Computed properties of TiMoSe2Te2 (C2/m)

This crystal was built from WMoSe2Te2 (C2/m; itself made from MoSeTe by substitution) by replacing W by Ti.

We optimised the atoms and lattice with plane-wave r2SCAN+D3(BJ) in VASP, keeping the symmetry. For comparison we relaxed it with rev-vdW-DF2 (VASP) and vdW-DF2 (VASP).

Computing times, on virtual CPUs of a shared Intel Xeon server
Method | k-points | One run
r2SCAN+D3(BJ) (VASP) | 8×5×8 | 2.4 min on 16 CPUs
rev-vdW-DF2 (VASP) | 8×5×8 | 2.8 min on 8 CPUs
vdW-DF2 (VASP) | 8×5×8 | 3.6 min on 16 CPUs
One run is the wall time to compute the 12-atom cell from scratch, at fixed geometry with those k-points, plus any analysis of its bands, orbitals and charges, which differs between methods.

vdW-DF2 is the second nonlocal van der Waals functional, made for molecules. The density of states is a broadened average over interpolated bands, and can be 20% or more from the value at the Fermi level itself.

The crystal is monoclinic (C2/m). Its primitive cell in fractional coordinates:
a, b, c = 3.484, 6.122, 13.815 Å; α, β, γ = 102.81°, 97.24°, 90°
Se 0.6927 0.0306 0.3854
Se 0.3073 0.9694 0.6146
Se 0.1926 0.5204 0.3852
Se 0.8074 0.4796 0.6148
Mo 0.6335 0.3035 0.2671
Mo 0.3664 0.6965 0.7329
Te 0.4345 0.1029 0.869
Te 0.5655 0.8971 0.131
Te 0.9348 0.6035 0.8696
Te 0.0652 0.3965 0.1304
Ti 0.1372 0.804 0.2744
Ti 0.8628 0.196 0.7256

Method | Formation energy (eV/atom) | Volume per atom (Å³) | Density of states within 0.4 eV of E_F (states/eV per atom)
r2SCAN+D3(BJ) | −0.660 | 23.74 | 0.63
rev-vdW-DF2 | −0.581 | 23.59 | 0.72
vdW-DF2 | −0.498 | 27.41 | 0.74

It has no band gap in r2SCAN+D3(BJ), and the states at the Fermi level are mainly Mo d and Ti d.